Relaxed structures from a DFT study of Ba on Ge's site in Ge (Fd-3m)

They can include metastable forms and reference structures, such as a clean host or a free molecule. Learned potentials proposed many of the starting structures, and made any amorphous part.

A periodic cell (BaGe53, charge -1, atomic moments summing to 0.6 μB), relaxed in r2SCAN:
54
Lattice="8.5147 -8.5147 0 8.5147 0 8.5147 0 -8.5147 8.5147" pbc="T T T"
Ba 7.969 -7.765 0.532
Ge 1.978 -0.548 1.845
Ge 4.954 -3.468 2.112
Ge 7.268 -5.734 2.774
Ge 9.405 -10.635 3.461
Ge 3.621 -4.987 3.545
Ge 6.414 -7.892 3.605
Ge 4.906 -0.741 4.817
Ge 7.939 -9.297 4.912
Ge 10.752 -6.461 4.895
Ge 2.141 -3.627 4.948
Ge 5.029 -6.411 4.979
Ge 7.968 -3.515 4.988
Ge 12.114 -10.711 6.337
Ge 9.299 -7.823 6.348
Ge 9.386 -13.623 6.448
Ge 6.492 -10.681 6.352
Ge 3.64 -7.799 6.418
Ge 6.487 -4.971 6.363
Ge 7.065 -1.515 6.948
Ge 7.92 -12.124 7.745
Ge 10.706 -9.275 7.748
Ge 13.483 -6.384 7.742
Ge 5.057 -9.27 7.759
Ge 7.885 -6.412 7.776
Ge 4.97 -3.646 7.78
Ge 10.765 -3.531 7.808
Ge 2.116 -6.69 7.956
Ge 12.08 -13.612 9.14
Ge 6.328 -13.376 9.169
Ge 14.906 -10.774 9.22
Ge 9.29 -10.678 9.204
Ge 3.562 -10.546 9.25
Ge 6.459 -7.833 9.199
Ge 12.101 -7.83 9.192
Ge 9.309 -4.974 9.189
Ge 10.754 -12.108 10.555
Ge 7.872 -9.253 10.619
Ge 13.529 -9.267 10.6
Ge 5.015 -6.421 10.604
Ge 10.708 -6.399 10.626
Ge 7.901 -3.567 10.633
Ge 12.02 -16.409 11.89
Ge 9.404 -13.494 12.045
Ge 14.986 -13.528 12.012
Ge 12.13 -10.682 12.043
Ge 6.466 -10.67 12.071
Ge 9.3 -7.837 12.052
Ge 13.585 -12.096 13.429
Ge 10.768 -9.219 13.46
Ge 7.883 -6.403 13.464
Ge 14.8 -16.32 14.726
Ge 12.104 -13.468 14.841
Ge 9.389 -10.569 14.963

A periodic cell (BaGe53, charge -1, atomic moments summing to 0.6 μB), relaxed in r2SCAN:
54
Lattice="8.5147 -8.5147 0 8.5147 0 8.5147 0 -8.5147 8.5147" pbc="T T T"
Ge 2.055 -0.778 1.928
Ge 4.988 -3.69 2.19
Ge 7.074 -5.687 2.828
Ge 9.291 -10.657 3.485
Ge 6.405 -7.896 3.561
Ge 3.544 -5.08 3.637
Ge 7.866 -9.288 4.915
Ge 10.655 -6.458 4.924
Ge 2.112 -3.57 4.95
Ge 4.951 -0.711 4.92
Ge 4.923 -6.565 5.065
Ge 7.819 -3.481 5.1
Ge 9.16 -13.47 6.344
Ge 12.085 -10.67 6.367
Ge 6.38 -10.646 6.356
Ge 9.22 -7.839 6.377
Ge 6.369 -5.018 6.399
Ge 3.481 -7.926 6.546
Ge 2.91 -5.61 7.043
Ge 13.482 -6.482 7.72
Ge 7.801 -12.035 7.776
Ge 10.665 -9.247 7.781
Ge 7.806 -6.427 7.808
Ge 10.665 -3.603 7.795
Ge 5.083 -3.466 7.812
Ge 4.953 -9.348 7.864
Ge 8.043 -0.502 7.942
Ge 6.356 -13.513 9.107
Ge 9.226 -10.635 9.233
Ge 15.048 -10.553 9.158
Ge 6.373 -7.853 9.225
Ge 12.078 -7.832 9.229
Ge 9.229 -5.005 9.232
Ge 12.198 -13.358 9.263
Ge 3.557 -10.779 9.301
Ba 9.403 -15.166 9.434
Ge 13.538 -9.26 10.593
Ge 4.961 -6.418 10.645
Ge 10.645 -6.429 10.649
Ge 7.812 -3.547 10.616
Ge 10.681 -12.004 10.674
Ge 7.789 -9.253 10.669
Ge 11.999 -16.427 11.97
Ge 14.915 -13.507 12.03
Ge 6.379 -10.692 12.092
Ge 12.102 -10.607 12.1
Ge 9.226 -7.839 12.093
Ge 9.257 -13.371 12.198
Ge 13.494 -12.104 13.46
Ge 10.631 -9.264 13.529
Ge 7.765 -6.424 13.475
Ge 14.941 -16.448 14.906
Ge 12.059 -13.54 14.868
Ge 9.213 -10.608 15.034

A periodic cell (BaGe53), relaxed in HSE06:
54
Lattice="8.5147 -8.5147 0 8.5147 0 8.5147 0 -8.5147 8.5147" pbc="T T T"
Ba 9.056 -7.585 2.032
Ge 2.541 -1.117 2.143
Ge 5.141 -3.721 2.237
Ge 7.006 -5.582 2.703
Ge 9.263 -10.706 3.501
Ge 6.19 -7.783 3.621
Ge 3.511 -5.009 3.583
Ge 7.837 -9.192 4.866
Ge 10.617 -6.42 4.874
Ge 2.124 -3.567 4.981
Ge 5.001 -0.707 4.99
Ge 4.824 -6.416 5.107
Ge 7.83 -3.399 5.127
Ge 6.409 -10.644 6.255
Ge 9.27 -13.577 6.353
Ge 12.082 -10.661 6.375
Ge 9.221 -7.804 6.356
Ge 6.36 -4.949 6.385
Ge 3.435 -7.861 6.467
Ge 7.878 -12.026 7.651
Ge 5.021 -9.249 7.731
Ge 13.456 -6.451 7.654
Ge 10.667 -3.606 7.735
Ge 10.651 -9.229 7.752
Ge 7.798 -6.383 7.759
Ge 4.962 -3.551 7.836
Ge 1.847 -6.657 7.881
Ge 8.076 -0.42 7.907
Ge 6.448 -13.529 8.943
Ge 11.956 -13.596 9.043
Ge 15.009 -10.539 9.042
Ge 3.78 -10.876 9.103
Ge 9.221 -10.644 9.179
Ge 6.398 -7.825 9.188
Ge 12.065 -7.794 9.178
Ge 9.238 -4.981 9.189
Ge 10.653 -12.099 10.532
Ge 13.514 -9.233 10.529
Ge 4.935 -6.386 10.529
Ge 7.801 -3.514 10.529
Ge 7.815 -9.232 10.607
Ge 10.647 -6.396 10.606
Ge 14.907 -13.489 11.938
Ge 12.137 -16.365 12.026
Ge 12.071 -10.652 11.968
Ge 9.233 -7.816 12.037
Ge 6.432 -10.613 12.101
Ge 9.204 -13.276 12.159
Ge 13.498 -12.076 13.355
Ge 10.666 -9.256 13.418
Ge 7.79 -6.372 13.394
Ge 12.068 -13.499 14.773
Ge 15.002 -16.362 14.877
Ge 9.276 -10.524 15.003

A periodic cell (BaGe53, charge -1, net moment 1 μB), relaxed in HSE06:
54
Lattice="8.5147 -8.5147 0 8.5147 0 8.5147 0 -8.5147 8.5147" pbc="T T T"
Ba 9.236 -7.791 2.047
Ge 4.966 -3.55 1.99
Ge 7.072 -5.646 2.753
Ge 2.872 -1.437 2.75
Ge 3.571 -4.943 3.499
Ge 9.195 -10.759 3.59
Ge 6.266 -7.835 3.588
Ge 7.803 -9.226 4.93
Ge 10.651 -6.379 4.939
Ge 4.879 -6.389 4.99
Ge 2.126 -3.634 4.993
Ge 7.805 -3.455 5.001
Ge 5.061 -0.71 4.998
Ge 6.376 -10.655 6.327
Ge 12.078 -10.659 6.347
Ge 6.369 -4.953 6.347
Ge 9.258 -13.581 6.392
Ge 3.449 -7.773 6.39
Ge 9.226 -7.805 6.366
Ge 7.847 -12.063 7.7
Ge 4.967 -9.185 7.7
Ge 13.486 -6.425 7.695
Ge 10.601 -3.544 7.696
Ge 10.658 -9.238 7.759
Ge 7.791 -6.373 7.758
Ge 4.964 -3.551 7.797
Ge 1.857 -6.659 7.882
Ge 8.082 -0.432 7.895
Ge 11.965 -13.579 9.034
Ge 6.43 -13.526 9.049
Ge 3.503 -10.602 9.049
Ge 14.998 -10.547 9.028
Ge 9.211 -10.645 9.182
Ge 6.384 -7.819 9.181
Ge 12.067 -7.789 9.177
Ge 9.239 -4.964 9.178
Ge 10.662 -12.094 10.533
Ge 13.514 -9.242 10.527
Ge 4.938 -6.366 10.532
Ge 7.788 -3.513 10.528
Ge 7.791 -9.239 10.607
Ge 10.656 -6.374 10.602
Ge 14.906 -13.48 11.972
Ge 6.359 -10.672 12.015
Ge 12.063 -10.639 11.972
Ge 9.224 -7.805 12.011
Ge 12.191 -16.286 12.118
Ge 9.257 -13.357 12.12
Ge 13.485 -12.06 13.379
Ge 10.653 -9.234 13.41
Ge 7.796 -6.376 13.41
Ge 12.079 -13.464 14.841
Ge 15.006 -16.353 14.911
Ge 9.189 -10.537 14.913

A periodic cell (BaGe53, charge -2), relaxed in HSE06:
54
Lattice="8.5147 -8.5147 0 8.5147 0 8.5147 0 -8.5147 8.5147" pbc="T T T"
Ge 4.958 -3.557 1.889
Ba 9.239 -7.791 2.037
Ge 6.997 -5.557 2.89
Ge 2.959 -1.516 2.89
Ge 3.586 -4.926 3.463
Ge 9.18 -10.726 3.579
Ge 6.301 -7.847 3.578
Ge 7.782 -9.245 4.953
Ge 4.88 -6.396 4.953
Ge 10.673 -6.358 4.969
Ge 2.118 -3.631 4.956
Ge 7.812 -3.461 4.957
Ge 5.058 -0.704 4.954
Ge 6.364 -10.667 6.347
Ge 12.077 -10.657 6.322
Ge 6.37 -4.954 6.322
Ge 9.269 -13.572 6.377
Ge 3.458 -7.763 6.375
Ge 9.224 -7.805 6.364
Ge 7.834 -12.094 7.702
Ge 4.936 -9.197 7.7
Ge 13.514 -6.42 7.687
Ge 10.607 -3.514 7.688
Ge 10.659 -9.244 7.757
Ge 7.784 -6.37 7.757
Ge 4.966 -3.548 7.774
Ge 1.865 -6.651 7.868
Ge 8.08 -0.432 7.883
Ge 11.975 -13.569 9.026
Ge 14.993 -10.551 9.018
Ge 6.458 -13.569 9.077
Ge 3.461 -10.571 9.077
Ge 9.206 -10.66 9.171
Ge 6.369 -7.824 9.17
Ge 12.078 -7.786 9.162
Ge 9.242 -4.951 9.163
Ge 10.665 -12.098 10.535
Ge 13.524 -9.238 10.526
Ge 4.932 -6.365 10.535
Ge 7.789 -3.505 10.527
Ge 7.779 -9.249 10.596
Ge 10.659 -6.369 10.588
Ge 14.911 -13.481 11.963
Ge 6.331 -10.702 11.975
Ge 12.063 -10.632 11.961
Ge 9.221 -7.808 11.99
Ge 12.156 -16.263 12.113
Ge 9.284 -13.392 12.113
Ge 13.486 -12.057 13.372
Ge 10.647 -9.23 13.404
Ge 7.8 -6.381 13.404
Ge 14.997 -16.369 14.894
Ge 12.093 -13.449 14.861
Ge 9.172 -10.545 14.897

A periodic cell (BaGe53), relaxed in DD-RSH-CAM:
54
Lattice="8.5147 -8.5147 0 8.5147 0 8.5147 0 -8.5147 8.5147" pbc="T T T"
Ba 9.053 -7.58 2.053
Ge 2.546 -1.121 2.133
Ge 5.141 -3.721 2.231
Ge 7.002 -5.576 2.719
Ge 9.262 -10.701 3.495
Ge 6.189 -7.786 3.622
Ge 3.51 -5.006 3.583
Ge 7.839 -9.19 4.862
Ge 10.615 -6.422 4.87
Ge 2.121 -3.564 4.982
Ge 4.999 -0.705 4.99
Ge 4.818 -6.418 5.111
Ge 7.831 -3.393 5.133
Ge 6.411 -10.644 6.252
Ge 9.275 -13.584 6.358
Ge 12.084 -10.663 6.378
Ge 9.221 -7.804 6.356
Ge 6.358 -4.947 6.383
Ge 3.425 -7.861 6.476
Ge 7.881 -12.028 7.648
Ge 5.024 -9.247 7.727
Ge 13.457 -6.454 7.651
Ge 10.664 -3.609 7.731
Ge 10.651 -9.229 7.753
Ge 7.797 -6.381 7.758
Ge 4.963 -3.552 7.843
Ge 1.828 -6.673 7.897
Ge 8.093 -0.399 7.926
Ge 6.455 -13.536 8.943
Ge 11.947 -13.606 9.03
Ge 15.019 -10.53 9.029
Ge 3.789 -10.886 9.09
Ge 9.221 -10.645 9.18
Ge 6.397 -7.823 9.188
Ge 12.066 -7.794 9.178
Ge 9.235 -4.981 9.189
Ge 10.655 -12.107 10.527
Ge 13.52 -9.236 10.523
Ge 4.929 -6.383 10.524
Ge 7.797 -3.509 10.524
Ge 7.815 -9.232 10.607
Ge 10.646 -6.396 10.607
Ge 14.906 -13.488 11.934
Ge 12.133 -16.364 12.021
Ge 12.072 -10.653 11.961
Ge 9.233 -7.816 12.039
Ge 6.43 -10.613 12.1
Ge 9.207 -13.273 12.163
Ge 13.498 -12.076 13.354
Ge 10.668 -9.259 13.417
Ge 7.788 -6.37 13.395
Ge 12.068 -13.502 14.77
Ge 15.01 -16.368 14.882
Ge 9.276 -10.513 15.014

A periodic cell (BaGe53, charge -1, net moment 1 μB), relaxed in DD-RSH-CAM:
54
Lattice="8.5147 -8.5147 0 8.5147 0 8.5147 0 -8.5147 8.5147" pbc="T T T"
Ge 4.966 -3.551 1.976
Ba 9.237 -7.791 2.071
Ge 7.069 -5.642 2.758
Ge 2.876 -1.44 2.756
Ge 3.575 -4.938 3.496
Ge 9.192 -10.759 3.587
Ge 6.266 -7.839 3.586
Ge 7.804 -9.225 4.93
Ge 10.65 -6.38 4.94
Ge 4.878 -6.389 4.991
Ge 2.126 -3.636 4.993
Ge 7.805 -3.452 5.001
Ge 5.064 -0.71 4.998
Ge 6.376 -10.655 6.328
Ge 12.08 -10.661 6.347
Ge 6.367 -4.951 6.347
Ge 9.265 -13.59 6.398
Ge 3.44 -7.767 6.397
Ge 9.225 -7.805 6.368
Ge 7.852 -12.063 7.697
Ge 4.967 -9.18 7.696
Ge 13.486 -6.431 7.69
Ge 10.595 -3.544 7.691
Ge 10.659 -9.24 7.759
Ge 7.789 -6.372 7.759
Ge 4.964 -3.551 7.803
Ge 1.838 -6.678 7.901
Ge 8.101 -0.412 7.916
Ge 11.955 -13.588 9.02
Ge 6.436 -13.534 9.042
Ge 3.496 -10.595 9.042
Ge 15.007 -10.538 9.014
Ge 9.211 -10.645 9.183
Ge 6.385 -7.82 9.182
Ge 12.066 -7.789 9.178
Ge 9.239 -4.964 9.179
Ge 10.666 -12.099 10.526
Ge 13.519 -9.247 10.519
Ge 4.933 -6.362 10.524
Ge 7.784 -3.508 10.521
Ge 7.789 -9.24 10.611
Ge 10.657 -6.373 10.606
Ge 14.906 -13.48 11.967
Ge 6.353 -10.678 12.011
Ge 12.063 -10.639 11.966
Ge 9.224 -7.805 12.014
Ge 12.192 -16.282 12.118
Ge 9.262 -13.356 12.12
Ge 13.485 -12.06 13.377
Ge 10.654 -9.236 13.412
Ge 7.795 -6.375 13.412
Ge 12.079 -13.463 14.842
Ge 15.016 -16.36 14.918
Ge 9.182 -10.527 14.92

A periodic cell (BaGe53, charge -2), relaxed in DD-RSH-CAM:
54
Lattice="8.5147 -8.5147 0 8.5147 0 8.5147 0 -8.5147 8.5147" pbc="T T T"
Ge 4.958 -3.557 1.875
Ba 9.241 -7.789 2.063
Ge 6.995 -5.554 2.894
Ge 2.962 -1.518 2.893
Ge 3.592 -4.92 3.46
Ge 9.177 -10.725 3.575
Ge 6.3 -7.85 3.574
Ge 7.783 -9.244 4.953
Ge 4.878 -6.395 4.951
Ge 10.671 -6.362 4.969
Ge 2.118 -3.633 4.954
Ge 7.811 -3.458 4.956
Ge 5.06 -0.705 4.954
Ge 6.364 -10.668 6.35
Ge 12.079 -10.659 6.322
Ge 6.368 -4.952 6.322
Ge 9.277 -13.581 6.383
Ge 3.449 -7.755 6.381
Ge 9.223 -7.806 6.368
Ge 7.839 -12.095 7.699
Ge 4.934 -9.192 7.697
Ge 13.515 -6.426 7.683
Ge 10.601 -3.513 7.684
Ge 10.661 -9.247 7.758
Ge 7.782 -6.368 7.758
Ge 4.966 -3.548 7.778
Ge 1.846 -6.671 7.889
Ge 8.1 -0.411 7.906
Ge 11.966 -13.578 9.011
Ge 15.002 -10.542 9.002
Ge 6.469 -13.581 9.073
Ge 3.449 -10.56 9.073
Ge 9.204 -10.659 9.173
Ge 6.37 -7.826 9.172
Ge 12.077 -7.784 9.163
Ge 9.243 -4.951 9.164
Ge 10.668 -12.103 10.526
Ge 13.528 -9.242 10.516
Ge 4.928 -6.361 10.526
Ge 7.785 -3.5 10.518
Ge 7.777 -9.251 10.602
Ge 10.661 -6.368 10.593
Ge 14.911 -13.481 11.958
Ge 6.324 -10.708 11.972
Ge 12.062 -10.632 11.957
Ge 9.221 -7.808 11.993
Ge 12.157 -16.26 12.111
Ge 9.287 -13.391 12.111
Ge 13.486 -12.057 13.37
Ge 10.648 -9.232 13.406
Ge 7.798 -6.38 13.406
Ge 15.007 -16.377 14.901
Ge 12.094 -13.448 14.861
Ge 9.162 -10.535 14.904
